Relaxed structures: Ta7Mo

Films of Ta7Mo with (11-20) faces were cut to different thicknesses. Each has the bulk's composition, and bare surfaces. Indices refer to the conventional cell of the ordered crystal (R-3m). On the cubic axes of the simpler crystal in which Mo and Ta aren't told apart, (11-20) is of the type {110}. The in-plane lattice was held at the bulk's, and all atoms relaxed.

The (11-20) surface of Ta7Mo (R-3m), 4.6 Å film, relaxed in r2SCAN:
16
Lattice="8.0702 0.0109 0 -2.6688 7.566 0 0 0 15.3025" pbc="T T F"
Ta 1.259 1.859 6.534
Ta 4.143 5.718 6.534
Ta 6.646 0.973 6.565
Ta 4.014 2.824 6.624
Ta -1.334 3.783 6.619
Ta 1.388 4.753 6.624
Ta -1.245 6.604 6.565
Mo 4.035 0.005 6.703
Mo 2.701 3.788 8.6
Ta 0 0 8.683
Ta 2.722 0.97 8.679
Ta 0.09 2.821 8.737
Ta 5.312 4.756 8.737
Ta 2.679 6.607 8.679
Ta 5.477 1.935 8.769
Ta -0.076 5.642 8.769

The (11-20) surface of Ta7Mo (R-3m), 4.6 Å film, relaxed in PBEsol:
16
Lattice="7.9925 0 0 -2.6533 7.5221 0 0 0 15.3025" pbc="T T F"
Ta 1.275 1.846 6.543
Ta 4.064 5.676 6.543
Ta 6.598 0.957 6.574
Ta 3.987 2.804 6.611
Ta -1.327 3.761 6.605
Ta 1.352 4.718 6.611
Ta -1.259 6.565 6.574
Mo 3.996 0 6.718
Mo 2.67 3.761 8.584
Ta 0 0 8.698
Ta 2.679 0.957 8.691
Ta 0.068 2.804 8.729
Ta 5.271 4.718 8.729
Ta 2.66 6.565 8.691
Ta 5.391 1.915 8.76
Ta -0.052 5.607 8.76

The (11-20) surface of Ta7Mo (R-3m), 6.9 Å film, relaxed in r2SCAN:
24
Lattice="8.0702 0.0109 0 -2.6688 7.566 0 0 0 17.605" pbc="T T F"
Ta 6.658 0.923 6.549
Ta 1.269 1.899 6.51
Ta -1.334 3.783 6.55
Ta 4.132 5.678 6.51
Ta -1.257 6.654 6.549
Mo 4.035 0.005 6.616
Ta 3.978 2.809 6.603
Ta 1.423 4.768 6.603
Ta 0 0 8.803
Ta 2.703 0.968 8.803
Ta 5.417 1.906 8.803
Ta 0.029 2.845 8.803
Mo 2.701 3.788 8.803
Ta 5.373 4.732 8.803
Ta -0.016 5.671 8.803
Ta 2.698 6.609 8.803
Mo 4.035 0.005 10.989
Ta 3.978 2.809 11.002
Ta 1.423 4.768 11.002
Ta 6.658 0.923 11.056
Ta 1.269 1.899 11.095
Ta -1.334 3.783 11.055
Ta 4.132 5.678 11.095
Ta -1.257 6.654 11.056

The (11-20) surface of Ta7Mo (R-3m), 6.9 Å film, relaxed in PBEsol:
24
Lattice="7.9925 0 0 -2.6533 7.5221 0 0 0 17.605" pbc="T T F"
Ta 1.275 1.882 6.531
Ta 4.064 5.64 6.531
Mo 3.996 0 6.632
Ta 6.599 0.916 6.557
Ta 3.949 2.793 6.604
Ta -1.327 3.761 6.557
Ta 1.39 4.729 6.604
Ta -1.26 6.606 6.557
Ta 0 0 8.803
Ta 2.676 0.956 8.803
Ta 5.358 1.888 8.803
Ta 0.026 2.826 8.803
Mo 2.67 3.761 8.803
Ta 5.313 4.696 8.803
Ta -0.019 5.634 8.803
Ta 2.663 6.566 8.803
Mo 3.996 0 10.973
Ta 6.599 0.916 11.048
Ta 3.949 2.793 11.001
Ta -1.327 3.761 11.048
Ta 1.39 4.729 11.001
Ta -1.26 6.606 11.048
Ta 1.275 1.882 11.074
Ta 4.064 5.64 11.074

The (11-20) surface of Ta7Mo (R-3m), 9.2 Å film, relaxed in r2SCAN:
32
Lattice="8.0702 0.0109 0 -2.6688 7.566 0 0 0 19.9075" pbc="T T F"
Ta 1.24 1.888 6.536
Ta 4.161 5.689 6.536
Ta 6.631 0.929 6.564
Ta 3.962 2.807 6.64
Ta -1.334 3.783 6.571
Ta 1.44 4.77 6.64
Ta -1.23 6.648 6.564
Mo 4.035 0.005 6.659
Ta 0 0 8.772
Ta 2.722 0.967 8.796
Ta 5.429 1.913 8.805
Ta 0.038 2.853 8.783
Mo 2.701 3.788 8.79
Ta 5.363 4.724 8.783
Ta -0.028 5.664 8.805
Ta 2.679 6.61 8.796
Mo 4.035 0.005 11.118
Ta 6.697 0.941 11.125
Ta 1.307 1.881 11.102
Ta 4.013 2.827 11.112
Ta -1.334 3.783 11.136
Ta 1.388 4.75 11.112
Ta 4.095 5.696 11.102
Ta -1.296 6.636 11.125
Mo 2.701 3.788 13.248
Ta 0 0 13.337
Ta 2.774 0.987 13.268
Ta 0.105 2.865 13.344
Ta 5.297 4.712 13.344
Ta 2.627 6.59 13.268
Ta 5.495 1.906 13.371
Ta -0.094 5.671 13.371

The (11-20) surface of Ta7Mo (R-3m), 9.2 Å film, relaxed in PBEsol:
32
Lattice="7.9925 0 0 -2.6533 7.5221 0 0 0 19.9075" pbc="T T F"
Ta 6.577 0.919 6.576
Ta 1.256 1.877 6.558
Ta 3.938 2.789 6.64
Ta -1.327 3.761 6.576
Ta 1.401 4.733 6.64
Ta 4.083 5.645 6.558
Ta -1.237 6.603 6.576
Mo 3.996 0 6.679
Ta 0 0 8.778
Ta 2.692 0.956 8.805
Ta 5.367 1.891 8.811
Ta 0.032 2.834 8.788
Mo 2.67 3.761 8.792
Ta 5.307 4.688 8.788
Ta -0.028 5.631 8.811
Ta 2.647 6.566 8.805
Mo 3.996 0 11.116
Ta 6.633 0.927 11.12
Ta 1.299 1.87 11.097
Ta 3.974 2.805 11.103
Ta -1.327 3.761 11.129
Ta 1.365 4.717 11.103
Ta 4.04 5.652 11.097
Ta -1.294 6.595 11.12
Mo 2.67 3.761 13.228
Ta 0 0 13.331
Ta 2.728 0.972 13.268
Ta 5.41 1.884 13.35
Ta 0.089 2.842 13.331
Ta 5.25 4.68 13.331
Ta -0.071 5.638 13.35
Ta 2.611 6.55 13.268

The (11-20) surface of Ta7Mo (R-3m), 11.5 Å film, relaxed in r2SCAN:
40
Lattice="8.0702 0.0109 0 -2.6688 7.566 0 0 0 22.2101" pbc="T T F"
Ta 6.627 0.926 6.538
Ta 1.242 1.883 6.531
Ta 4.16 5.694 6.531
Ta -1.225 6.651 6.538
Mo 4.035 0.005 6.646
Ta 3.963 2.804 6.624
Ta -1.334 3.783 6.575
Ta 1.438 4.773 6.624
Ta 0 0 8.766
Ta 2.72 0.965 8.809
Ta 5.424 1.921 8.797
Ta 0.037 2.85 8.786
Mo 2.701 3.788 8.801
Ta 5.364 4.727 8.786
Ta -0.023 5.656 8.797
Ta 2.681 6.611 8.809
Mo 4.035 0.005 11.105
Ta 6.671 0.924 11.105
Ta 1.282 1.871 11.105
Ta 3.98 2.827 11.105
Ta -1.334 3.783 11.105
Ta 1.421 4.75 11.105
Ta 4.119 5.706 11.105
Ta -1.27 6.653 11.105
Ta 0 0 13.444
Ta 2.72 0.965 13.401
Ta 5.424 1.921 13.413
Ta 0.037 2.85 13.424
Mo 2.701 3.788 13.409
Ta 5.364 4.727 13.424
Ta -0.023 5.656 13.413
Ta 2.681 6.611 13.401
Mo 4.035 0.005 15.564
Ta 3.963 2.804 15.586
Ta -1.334 3.783 15.635
Ta 1.438 4.773 15.586
Ta 6.627 0.926 15.672
Ta 1.242 1.883 15.679
Ta 4.16 5.694 15.679
Ta -1.225 6.651 15.672

The (11-20) surface of Ta7Mo (R-3m), 11.5 Å film, relaxed in PBEsol:
40
Lattice="7.9925 0 0 -2.6533 7.5221 0 0 0 22.2101" pbc="T T F"
Ta 6.574 0.915 6.564
Ta 1.26 1.875 6.557
Ta 3.94 2.783 6.63
Ta -1.327 3.761 6.587
Ta 1.399 4.739 6.63
Ta 4.079 5.647 6.557
Ta -1.235 6.607 6.564
Mo 3.996 0 6.672
Ta 0 0 8.782
Ta 2.692 0.957 8.824
Ta 5.364 1.899 8.814
Ta 0.035 2.831 8.799
Mo 2.67 3.761 8.813
Ta 5.304 4.691 8.799
Ta -0.024 5.623 8.814
Ta 2.648 6.565 8.824
Mo 3.996 0 11.105
Ta 6.612 0.912 11.105
Ta 1.284 1.861 11.105
Ta 3.944 2.81 11.105
Ta -1.327 3.761 11.105
Ta 1.395 4.712 11.105
Ta 4.055 5.661 11.105
Ta -1.273 6.61 11.105
Ta 0 0 13.428
Ta 2.692 0.957 13.386
Ta 5.364 1.899 13.396
Ta 0.035 2.831 13.411
Mo 2.67 3.761 13.397
Ta 5.304 4.691 13.411
Ta -0.024 5.623 13.396
Ta 2.648 6.565 13.386
Mo 3.996 0 15.538
Ta 6.574 0.915 15.646
Ta 3.94 2.783 15.581
Ta -1.327 3.761 15.623
Ta 1.399 4.739 15.581
Ta -1.235 6.607 15.646
Ta 1.26 1.875 15.653
Ta 4.079 5.647 15.653
